Relaxed structures: ZnAl2O4

In ZnAl2O4, one Zn atom in 8 was replaced by Ti, V or Ir. All runs used one cell of 56 atoms, in which the atoms and the lattice relaxed.

Ti substituting for Zn in ZnAl2O4 (Fd-3m), 1 in 8, spin-polarized, relaxed in r2SCAN:
{"group": "P-43m", "cell": {"a": 8.104}, "sites": [["Al", "4e", 0.1246, 0.1246, 0.1246], ["Al", "12i", 0.1234, 0.3736, 0.3736], ["O", "4e", 0.1106, 0.1106, 0.8894], ["O", "4e", 0.3557, 0.3557, 0.3557], ["O", "12i", 0.1115, 0.3894, 0.6106], ["O", "12i", 0.1377, 0.1377, 0.3598], ["Ti", "1b", 0.5, 0.5, 0.5], ["Zn", "3d", 0, 0, 0.5], ["Zn", "4e", 0.2491, 0.2491, 0.7509]]}

Ti substituting for Zn in ZnAl2O4 (Fd-3m), 1 in 8, spin-polarized, relaxed in PBEsol:
{"group": "P-43m", "cell": {"a": 8.117}, "sites": [["Al", "4e", 0.1247, 0.1247, 0.1247], ["Al", "12i", 0.1232, 0.3739, 0.3739], ["O", "4e", 0.1108, 0.1108, 0.8892], ["O", "4e", 0.3579, 0.3579, 0.3579], ["O", "12i", 0.1118, 0.3893, 0.6107], ["O", "12i", 0.1382, 0.1382, 0.3604], ["Ti", "1b", 0.5, 0.5, 0.5], ["Zn", "3d", 0, 0, 0.5], ["Zn", "4e", 0.249, 0.249, 0.751]]}

Ti substituting for Zn in ZnAl2O4 (Fd-3m), 1 in 8, spin-polarized, relaxed in r2SCAN+D3(BJ)-ATM:
{"group": "P-43m", "cell": {"a": 8.088}, "sites": [["Al", "4e", 0.1246, 0.1246, 0.1246], ["Al", "12i", 0.1234, 0.3736, 0.3736], ["O", "4e", 0.1107, 0.1107, 0.8893], ["O", "4e", 0.3556, 0.3556, 0.3556], ["O", "12i", 0.1115, 0.3893, 0.6107], ["O", "12i", 0.1376, 0.1376, 0.3599], ["Ti", "1b", 0.5, 0.5, 0.5], ["Zn", "3d", 0, 0, 0.5], ["Zn", "4e", 0.2491, 0.2491, 0.7509]]}

Ti substituting for Zn in ZnAl2O4 (Fd-3m), 1 in 8, spin-polarized, relaxed in HSE06:
{"group": "P-43m", "cell": {"a": 8.104}, "sites": [["Al", "4e", 0.1246, 0.1246, 0.1246], ["Al", "12i", 0.1235, 0.3736, 0.3736], ["O", "4e", 0.1104, 0.1104, 0.8896], ["O", "4e", 0.3554, 0.3554, 0.3554], ["O", "12i", 0.1113, 0.3895, 0.6105], ["O", "12i", 0.1378, 0.1378, 0.3597], ["Ti", "1b", 0.5, 0.5, 0.5], ["Zn", "3d", 0, 0, 0.5], ["Zn", "4e", 0.2491, 0.2491, 0.7509]]}

V substituting for Zn in ZnAl2O4 (Fd-3m), 1 in 8, spin-polarized, relaxed in r2SCAN:
{"group": "P-43m", "cell": {"a": 8.098}, "sites": [["Al", "4e", 0.1247, 0.1247, 0.1247], ["Al", "12i", 0.1236, 0.3741, 0.3741], ["O", "4e", 0.1108, 0.1108, 0.8892], ["O", "4e", 0.3576, 0.3576, 0.3576], ["O", "12i", 0.1111, 0.3894, 0.6106], ["O", "12i", 0.1383, 0.1383, 0.3603], ["V", "1b", 0.5, 0.5, 0.5], ["Zn", "3d", 0, 0, 0.5], ["Zn", "4e", 0.2498, 0.2498, 0.7502]]}

V substituting for Zn in ZnAl2O4 (Fd-3m), 1 in 8, spin-polarized, relaxed in PBEsol:
{"group": "P-43m", "cell": {"a": 8.108}, "sites": [["Al", "4e", 0.1247, 0.1247, 0.1247], ["Al", "12i", 0.1237, 0.3742, 0.3742], ["O", "4e", 0.111, 0.111, 0.889], ["O", "4e", 0.3585, 0.3585, 0.3585], ["O", "12i", 0.1113, 0.3892, 0.6108], ["O", "12i", 0.1383, 0.1383, 0.3606], ["V", "1b", 0.5, 0.5, 0.5], ["Zn", "3d", 0, 0, 0.5], ["Zn", "4e", 0.2499, 0.2499, 0.7501]]}

V substituting for Zn in ZnAl2O4 (Fd-3m), 1 in 8, spin-polarized, relaxed in r2SCAN+D3(BJ)-ATM:
{"group": "P-43m", "cell": {"a": 8.082}, "sites": [["Al", "4e", 0.1247, 0.1247, 0.1247], ["Al", "12i", 0.1236, 0.3741, 0.3741], ["O", "4e", 0.1108, 0.1108, 0.8892], ["O", "4e", 0.3577, 0.3577, 0.3577], ["O", "12i", 0.1112, 0.3894, 0.6106], ["O", "12i", 0.1383, 0.1383, 0.3603], ["V", "1b", 0.5, 0.5, 0.5], ["Zn", "3d", 0, 0, 0.5], ["Zn", "4e", 0.2498, 0.2498, 0.7502]]}

Ir substituting for Zn in ZnAl2O4 (Fd-3m), 1 in 8, spin-polarized, relaxed in r2SCAN:
{"group": "P-43m", "cell": {"a": 8.116}, "sites": [["Al", "4e", 0.1242, 0.1242, 0.1242], ["Al", "12i", 0.1219, 0.3732, 0.3732], ["Ir", "1b", 0.5, 0.5, 0.5], ["O", "4e", 0.1109, 0.1109, 0.8891], ["O", "4e", 0.3523, 0.3523, 0.3523], ["O", "12i", 0.1112, 0.3896, 0.6104], ["O", "12i", 0.137, 0.137, 0.3594], ["Zn", "3d", 0, 0, 0.5], ["Zn", "4e", 0.2505, 0.2505, 0.7495]]}

Ir substituting for Zn in ZnAl2O4 (Fd-3m), 1 in 8, spin-polarized, relaxed in PBEsol:
{"group": "P-43m", "cell": {"a": 8.125}, "sites": [["Al", "4e", 0.1243, 0.1243, 0.1243], ["Al", "12i", 0.122, 0.3735, 0.3735], ["Ir", "1b", 0.5, 0.5, 0.5], ["O", "4e", 0.1112, 0.1112, 0.8888], ["O", "4e", 0.3532, 0.3532, 0.3532], ["O", "12i", 0.1113, 0.3894, 0.6106], ["O", "12i", 0.1373, 0.1373, 0.3599], ["Zn", "3d", 0, 0, 0.5], ["Zn", "4e", 0.2507, 0.2507, 0.7493]]}

Ir substituting for Zn in ZnAl2O4 (Fd-3m), 1 in 8, spin-polarized, relaxed in r2SCAN+D3(BJ)-ATM:
{"group": "P-43m", "cell": {"a": 8.098}, "sites": [["Al", "4e", 0.1243, 0.1243, 0.1243], ["Al", "12i", 0.1218, 0.3733, 0.3733], ["Ir", "1b", 0.5, 0.5, 0.5], ["O", "4e", 0.111, 0.111, 0.889], ["O", "4e", 0.3523, 0.3523, 0.3523], ["O", "12i", 0.1113, 0.3896, 0.6105], ["O", "12i", 0.137, 0.137, 0.3595], ["Zn", "3d", 0, 0, 0.5], ["Zn", "4e", 0.2506, 0.2506, 0.7494]]}

Ir substituting for Zn in ZnAl2O4 (Fd-3m), 1 in 8, spin-polarized, relaxed in HSE06:
{"group": "P-43m", "cell": {"a": 8.116}, "sites": [["Al", "4e", 0.1243, 0.1243, 0.1243], ["Al", "12i", 0.122, 0.3733, 0.3733], ["Ir", "1b", 0.5, 0.5, 0.5], ["O", "4e", 0.1107, 0.1107, 0.8893], ["O", "4e", 0.3527, 0.3527, 0.3527], ["O", "12i", 0.1111, 0.3897, 0.6103], ["O", "12i", 0.1374, 0.1374, 0.3593], ["Zn", "3d", 0, 0, 0.5], ["Zn", "4e", 0.2503, 0.2503, 0.7497]]}
